Relaxed structures: LiCr2InF8

Biaxial strain was applied to LiCr2InF8 in the (001) plane. Positive strain is tensile. The atoms and the rest of the lattice relaxed, so that the only stress is the imposed one.

LiCr2InF8 (I422), -2.4% biaxial strain in the (001) plane, spin-polarized, relaxed in PBE (VASP):
{"group": "I422", "cell": {"a": 5.167, "c": 10.56}, "sites": [["Cr", "4d", 0, 0.5, 0.25], ["F", "16k", 0.1878, 0.3048, 0.6169], ["In", "2b", 0, 0, 0.5], ["Li", "2a", 0, 0, 0]]}

LiCr2InF8 (I422), -1.2% biaxial strain in the (001) plane, spin-polarized, relaxed in PBE (VASP):
{"group": "I422", "cell": {"a": 5.231, "c": 10.493}, "sites": [["Cr", "4d", 0, 0.5, 0.25], ["F", "16k", 0.1855, 0.3044, 0.6169], ["In", "2b", 0, 0, 0.5], ["Li", "2a", 0, 0, 0]]}

LiCr2InF8 (I422), +1.2% biaxial strain in the (001) plane, spin-polarized, relaxed in PBE (VASP):
{"group": "I422", "cell": {"a": 5.358, "c": 10.368}, "sites": [["Cr", "4d", 0, 0.5, 0.25], ["F", "16k", 0.1801, 0.3036, 0.6168], ["In", "2b", 0, 0, 0.5], ["Li", "2a", 0, 0, 0]]}

LiCr2InF8 (I422), +2.4% biaxial strain in the (001) plane, spin-polarized, relaxed in PBE (VASP):
{"group": "I422", "cell": {"a": 5.421, "c": 10.309}, "sites": [["Cr", "4d", 0, 0.5, 0.25], ["F", "16k", 0.1771, 0.3032, 0.6167], ["In", "2b", 0, 0, 0.5], ["Li", "2a", 0, 0, 0]]}

LiCr2InF8 (I422), +2.4% biaxial strain in the (001) plane, other dimensions held, spin-polarized, relaxed in PBE (VASP):
{"group": "I422", "cell": {"a": 5.421, "c": 10.43}, "sites": [["Cr", "4d", 0, 0.5, 0.25], ["F", "16k", 0.1757, 0.3034, 0.6168], ["In", "2b", 0, 0, 0.5], ["Li", "2a", 0, 0, 0]]}
